Relaxed structures: InAl2N3

One point defect at a time was put into InAl2N3: N vacancy (next to 2 Al); H interstitial. The perfect cell has 54 atoms. Its lattice was held, and the atoms relaxed.

InAl2N3 (Imm2), relaxed in r2SCAN+D4:
{"group": "Imm2", "cell": {"a": 3.203, "b": 9.691, "c": 4.566}, "sites": [["Al", "4d", 0, 0.1704, 0.0012], ["In", "2b", 0, 0.5, 0.0033], ["N", "2a", 0, 0, 0.196], ["N", "4d", 0, 0.3168, 0.2742]]}

A neutral N vacancy (next to 2 Al) in InAl2N3 (Imm2), 54-atom cell, spin-polarized, relaxed in r2SCAN:
{"group": "Imm2", "cell": {"a": 9.635, "b": 9.716, "c": 13.737}, "sites": [["Al", "4d", 0, 0.1703, 0.334], ["Al", "4d", 0, 0.1711, 0.0013], ["Al", "4d", 0, 0.175, 0.6589], ["Al", "8e", 0.1671, 0.3288, 0.8342], ["Al", "8e", 0.1672, 0.3296, 0.1685], ["Al", "8e", 0.168, 0.3314, 0.4991], ["In", "2b", 0, 0.5, 0.0012], ["In", "2b", 0, 0.5, 0.334], ["In", "2b", 0, 0.5, 0.6678], ["In", "4c", 0.147, 0, 0.8327], ["In", "4c", 0.1656, 0, 0.5016], ["In", "4c", 0.1665, 0, 0.1683], ["N", "2a", 0, 0, 0.0661], ["N", "2a", 0, 0, 0.3984], ["N", "4c", 0.1663, 0.5, 0.8984], ["N", "4c", 0.1666, 0.5, 0.5659], ["N", "4c", 0.175, 0.5, 0.2351], ["N", "4d", 0, 0.3129, 0.7568], ["N", "4d", 0, 0.3172, 0.4249], ["N", "4d", 0, 0.3185, 0.0935], ["N", "8e", 0.1666, 0.1844, 0.9255], ["N", "8e", 0.1666, 0.183, 0.2586], ["N", "8e", 0.1694, 0.1852, 0.5908]]}

A neutral N vacancy (next to 2 Al) in InAl2N3 (Imm2), 54-atom cell, spin-polarized, relaxed in PBEsol:
{"group": "Imm2", "cell": {"a": 9.648, "b": 9.718, "c": 13.725}, "sites": [["Al", "4d", 0, 0.1704, 0.3338], ["Al", "4d", 0, 0.1709, 0.0012], ["Al", "4d", 0, 0.1761, 0.6598], ["Al", "8e", 0.1672, 0.3297, 0.1684], ["Al", "8e", 0.1672, 0.329, 0.8342], ["Al", "8e", 0.1678, 0.3315, 0.4991], ["In", "2b", 0, 0.5, 0.0013], ["In", "2b", 0, 0.5, 0.334], ["In", "2b", 0, 0.5, 0.6678], ["In", "4c", 0.1474, 0, 0.8323], ["In", "4c", 0.1657, 0, 0.5012], ["In", "4c", 0.1664, 0, 0.1683], ["N", "2a", 0, 0, 0.0665], ["N", "2a", 0, 0, 0.3986], ["N", "4c", 0.1662, 0.5, 0.899], ["N", "4c", 0.1666, 0.5, 0.5665], ["N", "4c", 0.1749, 0.5, 0.2355], ["N", "4d", 0, 0.3141, 0.7571], ["N", "4d", 0, 0.3177, 0.4247], ["N", "4d", 0, 0.3188, 0.0932], ["N", "8e", 0.1665, 0.1836, 0.9253], ["N", "8e", 0.1667, 0.1826, 0.2585], ["N", "8e", 0.1689, 0.1842, 0.5908]]}

A neutral N vacancy (next to 2 Al) in InAl2N3 (Imm2), 54-atom cell, spin-polarized, relaxed in r2SCAN+D4:
{"group": "Imm2", "cell": {"a": 9.609, "b": 9.691, "c": 13.699}, "sites": [["Al", "4d", 0, 0.1704, 0.334], ["Al", "4d", 0, 0.1711, 0.0013], ["Al", "4d", 0, 0.1743, 0.659], ["Al", "8e", 0.1671, 0.3287, 0.8342], ["Al", "8e", 0.1672, 0.3296, 0.1685], ["Al", "8e", 0.168, 0.3315, 0.4992], ["In", "2b", 0, 0.5, 0.0012], ["In", "2b", 0, 0.5, 0.3341], ["In", "2b", 0, 0.5, 0.6681], ["In", "4c", 0.147, 0, 0.8326], ["In", "4c", 0.1656, 0, 0.5016], ["In", "4c", 0.1665, 0, 0.1684], ["N", "2a", 0, 0, 0.0662], ["N", "2a", 0, 0, 0.3983], ["N", "4c", 0.1662, 0.5, 0.8982], ["N", "4c", 0.1665, 0.5, 0.566], ["N", "4c", 0.175, 0.5, 0.2351], ["N", "4d", 0, 0.3126, 0.7568], ["N", "4d", 0, 0.3173, 0.4249], ["N", "4d", 0, 0.3185, 0.0934], ["N", "8e", 0.1666, 0.183, 0.2586], ["N", "8e", 0.1666, 0.1842, 0.9255], ["N", "8e", 0.1695, 0.1851, 0.5908]]}

A neutral H interstitial in InAl2N3 (Imm2), 54-atom cell, relaxed in r2SCAN:
55
Lattice="-9.635 0 0 4.8175 4.8579 -6.8687 4.8175 -4.8579 -6.8687" pbc="T T T"
N 0.021 0 -12.838
N 3.228 0 -12.845
N 6.451 0 -12.85
In -1.581 0 -11.424
In 1.626 0 -11.424
In 4.838 0 -11.441
N -1.584 -1.78 -10.178
N 1.636 -1.779 -10.175
N 4.845 -1.784 -10.195
N -1.584 1.78 -10.178
N 1.636 1.779 -10.175
N 4.845 1.784 -10.195
Al 0.025 -1.653 -9.147
Al -3.187 -1.649 -9.148
Al 3.238 -1.645 -9.148
Al -3.187 1.649 -9.148
Al 3.238 1.645 -9.148
Al 0.025 1.653 -9.147
N -3.198 0 -8.26
N 0.029 0 -8.259
N 3.247 0 -8.254
N -3.2 -3.053 -7.887
N 0.02 -3.078 -7.898
N 3.237 -3.025 -7.859
N 3.237 3.025 -7.859
N -3.2 3.053 -7.887
N 0.02 3.078 -7.898
Al -1.592 -3.205 -6.869
Al 1.623 -3.196 -6.858
In -1.584 0 -6.87
In 1.634 0 -6.853
Al -1.592 3.205 -6.869
Al 1.623 3.196 -6.858
Al -4.788 -3.185 -6.829
In -4.791 0 -6.839
Al -4.788 3.185 -6.829
N -4.79 -1.763 -5.569
N -1.592 -1.793 -5.615
N 1.649 -1.791 -5.615
N -4.79 1.763 -5.569
N -1.592 1.793 -5.615
N 1.649 1.791 -5.615
Al 0.045 -1.746 -4.646
Al 0.045 1.746 -4.646
Al -6.408 -1.657 -4.55
Al -3.18 -1.66 -4.545
Al -6.408 1.657 -4.55
Al -3.18 1.66 -4.545
H -1.085 0 -4.15
N -0.084 0 -3.897
N -6.486 0 -3.642
N -3.118 0 -3.622
In -4.816 0 -2.277
In 1.541 0 -2.219
In -1.587 0 -2.074

A neutral H interstitial in InAl2N3 (Imm2), 54-atom cell, relaxed in PBEsol:
55
Lattice="-9.6478 0 0 4.8239 4.8591 -6.8626 4.8239 -4.8591 -6.8626" pbc="T T T"
N 0.021 0 -12.82
N 3.231 0 -12.828
N 6.46 0 -12.832
In -1.584 0 -11.414
In 1.629 0 -11.413
In 4.844 0 -11.432
N -1.586 -1.776 -10.172
N 1.639 -1.775 -10.168
N 4.851 -1.776 -10.186
N -1.586 1.776 -10.172
N 1.639 1.775 -10.168
N 4.851 1.776 -10.186
Al 0.026 -1.653 -9.142
Al -3.191 -1.648 -9.143
Al 3.244 -1.644 -9.141
Al -3.191 1.648 -9.143
Al 3.244 1.644 -9.141
Al 0.026 1.653 -9.142
N -3.201 0 -8.244
N 0.031 0 -8.247
N 3.252 0 -8.239
N -3.208 -3.065 -7.888
N 0.02 -3.083 -7.894
N 3.244 -3.032 -7.853
N 3.244 3.032 -7.853
N -3.208 3.065 -7.888
N 0.02 3.083 -7.894
Al -1.594 -3.207 -6.865
Al 1.623 -3.197 -6.852
In -1.584 0 -6.866
Al -1.594 3.207 -6.865
Al 1.623 3.197 -6.852
Al -4.794 -3.186 -6.821
In -4.796 0 -6.832
In 1.637 0 -6.849
Al -4.794 3.186 -6.821
N -4.794 -1.76 -5.568
N -1.592 -1.786 -5.613
N 1.651 -1.783 -5.61
N -4.794 1.76 -5.568
N -1.592 1.786 -5.613
N 1.651 1.783 -5.61
Al 0.046 -1.744 -4.637
Al 0.046 1.744 -4.637
Al -6.414 -1.658 -4.55
Al -3.184 -1.661 -4.544
Al -6.414 1.658 -4.55
Al -3.184 1.661 -4.544
H -1.108 0 -4.146
N -0.096 0 -3.855
N -6.488 0 -3.639
N -3.122 0 -3.619
In -4.821 0 -2.277
In 1.559 0 -2.224
In -1.608 0 -2.068

A neutral H interstitial in InAl2N3 (Imm2), 54-atom cell, relaxed in r2SCAN+D4:
55
Lattice="-9.609 0 0 4.8045 4.8457 -6.8494 4.8045 -4.8457 -6.8494" pbc="T T T"
N 0.021 0 -12.8
N 3.219 0 -12.808
N 6.434 0 -12.813
In -1.577 0 -11.391
In 1.622 0 -11.39
In 4.825 0 -11.408
N 4.831 -1.779 -10.167
N 4.831 1.779 -10.167
N -1.58 -1.774 -10.149
N 1.631 -1.773 -10.146
N -1.58 1.774 -10.149
N 1.631 1.773 -10.146
Al -3.178 -1.645 -9.122
Al 0.025 -1.649 -9.121
Al 3.229 -1.641 -9.121
Al -3.178 1.645 -9.122
Al 0.025 1.649 -9.121
Al 3.229 1.641 -9.121
N -3.19 0 -8.236
N 0.03 0 -8.233
N 3.239 0 -8.23
N 0.02 -3.071 -7.876
N -3.19 -3.042 -7.864
N -3.19 3.042 -7.864
N 0.02 3.071 -7.876
N 3.227 -3.014 -7.834
N 3.227 3.014 -7.834
Al -1.589 -3.198 -6.851
Al -1.589 3.198 -6.851
Al -4.775 -3.176 -6.81
Al 1.619 -3.189 -6.84
In -4.778 0 -6.818
In -1.58 0 -6.848
In 1.631 0 -6.831
Al -4.775 3.176 -6.81
Al 1.619 3.189 -6.84
N -4.777 -1.757 -5.551
N -1.591 -1.79 -5.602
N 1.647 -1.788 -5.6
N -4.777 1.757 -5.551
N -1.591 1.79 -5.602
N 1.647 1.788 -5.6
Al 0.045 -1.743 -4.639
Al 0.045 1.743 -4.639
Al -6.392 -1.652 -4.535
Al -3.171 -1.655 -4.53
Al -6.392 1.652 -4.535
Al -3.171 1.655 -4.53
H -1.086 0 -4.144
N -0.08 0 -3.912
N -6.474 0 -3.626
N -3.103 0 -3.606
In -4.802 0 -2.271
In 1.518 0 -2.212
In -1.562 0 -2.065
